Relaxed structures: Fe2CoNiB4

Shear strain was applied to Fe2CoNiB4 between [100] and [010]. The strain is the decrease of the right angle between them, in hundredths of a radian. Indices refer to the conventional cell of the ordered crystal (Pm). Only the atoms relaxed in the strained cells.

Fe2CoNiB4 (Pm), +1.2% shear strain between [100] and [010], spin-polarized, relaxed in PBEsol (VASP):
8
Lattice="3.9402 0.0236 0 0.0179 2.9856 0 -0.0774 -0.0005 5.2069" pbc="T T T"
B 3.46 1.515 0.162
Co 1.47 1.501 0.915
Ni 3.447 3.005 1.685
B 1.449 0.01 2.424
B 2.405 1.506 2.791
Fe 0.451 1.496 3.545
Fe 2.402 0.015 4.276
B 0.437 2.987 5.029

Fe2CoNiB4 (Pm), +2.4% shear strain between [100] and [010], spin-polarized, relaxed in PBEsol (VASP):
8
Lattice="3.9402 0.0473 0 0.0358 2.9856 0 -0.0774 -0.0009 5.2069" pbc="T T T"
B 3.469 1.537 0.163
Co 1.479 1.508 0.915
Ni 3.465 3.025 1.685
B 1.449 0.02 2.424
B 2.414 1.519 2.792
Fe 0.46 1.499 3.546
Fe 2.402 0.031 4.276
B 0.455 2.989 5.028

Fe2CoNiB4 (Pm), +3.6% shear strain between [100] and [010], spin-polarized, relaxed in PBEsol (VASP):
8
Lattice="3.9402 0.0709 0 0.0537 2.9856 0 -0.0774 -0.0014 5.2069" pbc="T T T"
B 3.478 1.559 0.163
Co 1.489 1.516 0.915
Ni 3.483 3.044 1.685
B 1.449 0.031 2.424
B 2.423 1.531 2.792
Fe 0.469 1.502 3.546
Fe 2.402 0.046 4.275
B 0.473 2.991 5.028
